Relaxed structures: Pt3TeSSe4

In Pt3TeSSe4, one Te atom in 4 was replaced by Fe or Bi. All runs used one cell of 36 atoms, in which the atoms and the lattice relaxed.

Fe substituting for Te in Pt3TeSSe4 (P3m1), 1 in 4, spin-polarized, relaxed in r2SCAN+D3(BJ):
{"group": "P3m1", "cell": {"a": 7.49, "c": 15.129}, "sites": [["Fe", "1a", 0, 0, 0.5875], ["Pt", "1c", "2/3", "1/3", 0.3362], ["Pt", "1c", "2/3", "1/3", 0.6798], ["Pt", "1c", "2/3", "1/3", 0.993], ["Pt", "3d", 0.1627, 0.3254, 0.6782], ["Pt", "3d", 0.1666, 0.3332, 0.3306], ["Pt", "3d", 0.1667, 0.3334, 0.9942], ["S", "1b", "1/3", "2/3", 0.7634], ["S", "3d", 0.3271, 0.1635, 0.7552], ["Se", "1a", 0, 0, 0.2448], ["Se", "1a", 0, 0, 0.9097], ["Se", "1b", "1/3", "2/3", 0.0798], ["Se", "1b", "1/3", "2/3", 0.4149], ["Se", "3d", 0.0029, 0.5014, 0.9086], ["Se", "3d", 0.3212, 0.1606, 0.4193], ["Se", "3d", 0.3338, 0.1669, 0.0782], ["Se", "3d", 0.5022, 0.0044, 0.2478], ["Te", "3d", 0.0011, 0.5006, 0.5848]]}

Fe substituting for Te in Pt3TeSSe4 (P3m1), 1 in 4, spin-polarized, relaxed in rVV10:
{"group": "P3m1", "cell": {"a": 7.654, "c": 15.34}, "sites": [["Fe", "1a", 0, 0, 0.5915], ["Pt", "1c", "2/3", "1/3", 0.3344], ["Pt", "1c", "2/3", "1/3", 0.6792], ["Pt", "1c", "2/3", "1/3", 0.9946], ["Pt", "3d", 0.1623, 0.3246, 0.6775], ["Pt", "3d", 0.1665, 0.3331, 0.33], ["Pt", "3d", 0.1667, 0.3335, 0.9957], ["S", "1b", "1/3", "2/3", 0.7593], ["S", "3d", 0.3271, 0.1635, 0.7553], ["Se", "1a", 0, 0, 0.2436], ["Se", "1a", 0, 0, 0.9102], ["Se", "1b", "1/3", "2/3", 0.0821], ["Se", "1b", "1/3", "2/3", 0.4149], ["Se", "3d", 0.0026, 0.5013, 0.9095], ["Se", "3d", 0.3227, 0.1613, 0.4191], ["Se", "3d", 0.3339, 0.1669, 0.0806], ["Se", "3d", 0.5016, 0.0032, 0.246], ["Te", "3d", 0.0005, 0.5003, 0.5829]]}

Fe substituting for Te in Pt3TeSSe4 (P3m1), 1 in 4, spin-polarized, relaxed in HSE06+D3(BJ):
{"group": "P3m1", "cell": {"a": 7.433, "c": 14.272}, "sites": [["Fe", "1a", 0, 0, 0.5742], ["Pt", "1c", "2/3", "1/3", 0.3351], ["Pt", "1c", "2/3", "1/3", 0.6804], ["Pt", "1c", "2/3", "1/3", 0.9954], ["Pt", "3d", 0.1624, 0.3248, 0.6783], ["Pt", "3d", 0.1667, 0.3334, 0.3293], ["Pt", "3d", 0.1668, 0.3336, 0.9967], ["S", "1b", "1/3", "2/3", 0.7658], ["S", "3d", 0.3263, 0.1631, 0.7578], ["Se", "1a", 0, 0, 0.2398], ["Se", "1a", 0, 0, 0.9083], ["Se", "1b", "1/3", "2/3", 0.0858], ["Se", "1b", "1/3", "2/3", 0.4176], ["Se", "3d", 0.0028, 0.5014, 0.9073], ["Se", "3d", 0.3207, 0.1603, 0.4217], ["Se", "3d", 0.3339, 0.167, 0.0839], ["Se", "3d", 0.502, 0.0039, 0.2429], ["Te", "3d", 0.0017, 0.5008, 0.5813]]}

Bi substituting for Te in Pt3TeSSe4 (P3m1), 1 in 4, relaxed in r2SCAN+D3(BJ):
{"group": "P3m1", "cell": {"a": 7.529, "c": 15.399}, "sites": [["Bi", "1a", 0, 0, 0.5809], ["Pt", "1c", "2/3", "1/3", 0.3252], ["Pt", "1c", "2/3", "1/3", 0.6864], ["Pt", "1c", "2/3", "1/3", 0.9945], ["Pt", "3d", 0.1667, 0.3333, 0.325], ["Pt", "3d", 0.1667, 0.3334, 0.9948], ["Pt", "3d", 0.1668, 0.3337, 0.6866], ["S", "1b", "1/3", "2/3", 0.7725], ["S", "3d", 0.3285, 0.1642, 0.7607], ["Se", "1a", 0, 0, 0.2416], ["Se", "1a", 0, 0, 0.9122], ["Se", "1b", "1/3", "2/3", 0.0775], ["Se", "1b", "1/3", "2/3", 0.4082], ["Se", "3d", 0.0001, 0.5, 0.242], ["Se", "3d", 0.0016, 0.5008, 0.9119], ["Se", "3d", 0.3321, 0.1661, 0.4081], ["Se", "3d", 0.3333, 0.1667, 0.0772], ["Te", "3d", 0.0018, 0.5009, 0.5941]]}

Bi substituting for Te in Pt3TeSSe4 (P3m1), 1 in 4, relaxed in rVV10:
{"group": "P3m1", "cell": {"a": 7.709, "c": 15.425}, "sites": [["Bi", "1a", 0, 0, 0.5768], ["Pt", "1c", "2/3", "1/3", 0.3263], ["Pt", "1c", "2/3", "1/3", 0.6836], ["Pt", "1c", "2/3", "1/3", 0.9962], ["Pt", "3d", 0.1667, 0.3333, 0.9966], ["Pt", "3d", 0.1667, 0.3334, 0.3259], ["Pt", "3d", 0.1668, 0.3337, 0.684], ["S", "1b", "1/3", "2/3", 0.7714], ["S", "3d", 0.3282, 0.1641, 0.7594], ["Se", "1a", 0, 0, 0.2406], ["Se", "1a", 0, 0, 0.9122], ["Se", "1b", "1/3", "2/3", 0.081], ["Se", "1b", "1/3", "2/3", 0.4108], ["Se", "3d", 0.0001, 0.5, 0.2413], ["Se", "3d", 0.0018, 0.5009, 0.9121], ["Se", "3d", 0.3318, 0.1659, 0.4105], ["Se", "3d", 0.3333, 0.1666, 0.0804], ["Te", "3d", 0.0023, 0.5011, 0.5902]]}

Bi substituting for Te in Pt3TeSSe4 (P3m1), 1 in 4, relaxed in HSE06+D3(BJ):
{"group": "P3m1", "cell": {"a": 7.488, "c": 14.317}, "sites": [["Bi", "1a", 0, 0, 0.5739], ["Pt", "1c", "2/3", "1/3", 0.3265], ["Pt", "1c", "2/3", "1/3", 0.6826], ["Pt", "1c", "2/3", "1/3", 0.9974], ["Pt", "3d", 0.1666, 0.3333, 0.9974], ["Pt", "3d", 0.1668, 0.3336, 0.3265], ["Pt", "3d", 0.1675, 0.335, 0.6835], ["S", "1b", "1/3", "2/3", 0.7725], ["S", "3d", 0.3297, 0.1648, 0.7612], ["Se", "1a", 0, 0, 0.2384], ["Se", "1a", 0, 0, 0.91], ["Se", "1b", "1/3", "2/3", 0.084], ["Se", "1b", "1/3", "2/3", 0.414], ["Se", "3d", 0.0002, 0.5001, 0.2388], ["Se", "3d", 0.0011, 0.5006, 0.9099], ["Se", "3d", 0.3326, 0.1663, 0.4136], ["Se", "3d", 0.3332, 0.1666, 0.0838], ["Te", "3d", 0.0021, 0.5011, 0.5855]]}
